Relaxed structures: MoSiC2

Films of MoSiC2 with (10-10) faces were cut to different thicknesses. Each has the bulk's composition, and bare surfaces. Indices refer to the conventional cell of the ordered crystal (P63mc). The in-plane lattice was held at the bulk's, and all atoms relaxed.

The (10-10) surface of MoSiC2 (P63mc), 5.4 Å film, relaxed in PBEsol (GPAW):
16
Lattice="3.0916 0 0 0 11.1066 0 0 0 17.4633" pbc="T T F"
Mo 0 0.948 6.644
C 0 2.854 6.614
C 1.546 10.846 6.917
Si 1.546 3.428 7.409
Si 1.546 9.205 7.684
C 1.546 5.287 7.815
C 0 8.364 8.178
Mo 0 6.25 8.534
Mo 1.546 0.697 8.929
C 1.546 2.811 9.285
C 0 10.84 9.648
Si 0 3.652 9.78
Si 0 8.981 10.054
C 0 5.293 10.546
Mo 1.546 6.501 10.819
C 1.546 8.407 10.85

The (10-10) surface of MoSiC2 (P63mc), 8.0 Å film, relaxed in PBEsol (GPAW):
24
Lattice="3.0916 0 0 0 11.1066 0 0 0 20.1413" pbc="T T F"
Mo 0 0.948 6.623
C 0 2.852 6.601
C 1.546 10.853 6.998
Si 1.546 3.476 7.379
C 1.546 5.392 7.621
Si 1.546 9.195 7.716
C 0 8.367 8.262
Mo 0 6.229 8.442
Mo 1.546 0.777 8.941
C 1.546 2.846 9.171
C 0 10.872 9.898
Si 0 3.411 10.05
Si 0 8.964 10.091
C 0 5.319 10.243
C 1.546 8.399 10.97
Mo 1.546 6.33 11.2
Mo 0 0.675 11.699
C 0 2.813 11.879
Si 1.546 3.642 12.426
C 1.546 10.945 12.52
Si 1.546 9.029 12.763
C 1.546 5.3 13.143
Mo 0 6.501 13.518
C 0 8.406 13.54

The (10-10) surface of MoSiC2 (P63mc), 10.7 Å film, relaxed in PBEsol (GPAW):
32
Lattice="3.0916 0 0 0 11.1066 0 0 0 22.8193" pbc="T T F"
Mo 0 0.953 6.624
C 0 2.846 6.583
C 1.546 10.868 7.025
Si 1.546 3.476 7.358
C 1.546 5.4 7.5
Si 1.546 9.237 7.79
Mo 0 6.246 8.303
C 0 8.378 8.305
Mo 1.546 0.768 8.965
C 1.546 2.888 9.152
C 0 10.851 9.902
Si 0 3.442 10.026
C 0 5.409 10.105
Si 0 8.953 10.14
C 1.546 8.362 11.027
Mo 1.546 6.283 11.17
Mo 0 0.73 11.649
C 0 2.809 11.792
Si 1.546 3.4 12.679
C 1.546 10.962 12.715
Si 1.546 8.995 12.793
C 1.546 5.298 12.917
C 0 8.442 13.667
Mo 0 6.322 13.854
Mo 1.546 0.693 14.516
C 1.546 2.825 14.514
Si 0 3.684 15.029
C 0 10.953 15.319
Si 0 9.03 15.462
C 0 5.315 15.794
Mo 1.546 6.507 16.195
C 1.546 8.399 16.236

The (10-10) surface of MoSiC2 (P63mc), 13.4 Å film, relaxed in PBEsol (GPAW):
40
Lattice="3.0916 0 0 0 11.1066 0 0 0 25.4973" pbc="T T F"
Mo 0 0.959 6.624
C 0 2.85 6.595
C 1.546 10.878 7.03
Si 1.546 3.485 7.367
C 1.546 5.411 7.464
Si 1.546 9.251 7.802
Mo 0 6.259 8.263
C 0 8.391 8.314
Mo 1.546 0.772 8.975
C 1.546 2.891 9.16
C 0 10.869 9.9
Si 0 3.437 10.04
C 0 5.399 10.054
Si 0 8.972 10.149
C 1.546 8.361 11.026
Mo 1.546 6.281 11.085
Mo 0 0.737 11.677
C 0 2.849 11.816
C 1.546 10.923 12.645
Si 1.546 3.423 12.7
Si 1.546 8.977 12.797
C 1.546 5.369 12.853
C 0 8.403 13.681
Mo 0 6.29 13.82
Mo 1.546 0.727 14.412
C 1.546 2.807 14.471
Si 0 3.419 15.348
C 0 10.953 15.443
Si 0 8.99 15.458
C 0 5.316 15.598
C 1.546 8.444 16.337
Mo 1.546 6.325 16.522
Mo 0 0.706 17.235
C 0 2.838 17.184
Si 1.546 3.698 17.695
C 1.546 10.965 18.033
Si 1.546 9.038 18.13
C 1.546 5.325 18.467
Mo 0 6.512 18.873
C 0 8.404 18.903
